Computed properties of TiBr2I (Cmcm)

The starting structure is a calculated one from the Open Quantum Materials Database.

How was it computed?
The geometry is from rev-vdW-DF2 (VASP, 450 eV cutoff) under symmetry constraints. Single-point runs followed with r2SCAN+D3(BJ) (VASP).

Computing times, on virtual CPUs of a shared Intel Xeon server
Method | k-points | One run
rev-vdW-DF2 (VASP) | 6×6×6 | not given
r2SCAN+D3(BJ) (VASP) | 6×6×6 | not given
HSE06+D3(BJ) (VASP) | 4×4×4 | not given
PBEsol+DMFT (w2dynamics) | 6×6×6 | 16 min on 8 CPUs
One run is the wall time to compute the 8-atom cell from scratch, at fixed geometry with those k-points, plus any analysis of its bands, orbitals and charges, which differs between methods. DMFT's k-points and times are for primitive cells, which can have fewer atoms, and one run covers its bands and all the iterations of its loop.

The formation energy's elemental references include the Br2 molecule and the I2 molecule. The density of states is a broadened average over interpolated bands, and can be 20% or more from the value at the Fermi level itself. The spins were started parallel, and another order may lie lower. A review of the runs doubts the density of states, band gap and spin moment per atom, as the cell's symmetry or starting geometry may have kept it from a lower structure.

What does the calculation predict?
Method | Formation energy (eV/atom) | Spin moment per atom (μB) | Volume per atom (Å³) | Density of states within 0.4 eV of E_F (states/eV per atom)
rev-vdW-DF2 | −1.391 | 0.04 | 30.26 | 1.09
r2SCAN+D3(BJ) | n/a | 0.04 | n/a | 0.66

It has no band gap in rev-vdW-DF2, and the states at the Fermi level are mainly Ti d. Dynamical mean-field theory (PBEsol+DMFT in w2dynamics; U = 4.6 eV and J = 0.57 eV on Ti d; a static U of 3 eV on Br p and 3 eV on I p) describes the paramagnet at 600 K. Such results depend on U and J, and some true Mott insulators stay metals. The paramagnet is a Fermi liquid. It has a mass enhancement of 1.6 and no large unscreened d moment.

Where are the atoms?
The crystal is orthorhombic, Cmcm (No. 63), with a = 11.435 Å, b = 7.018 Å, c = 6.033 Å. Its sites are Ti 4a (0, 0, 0); Br 8g (0.3412, 0.356, 1/4); I 4c (0, 0.332, 1/4).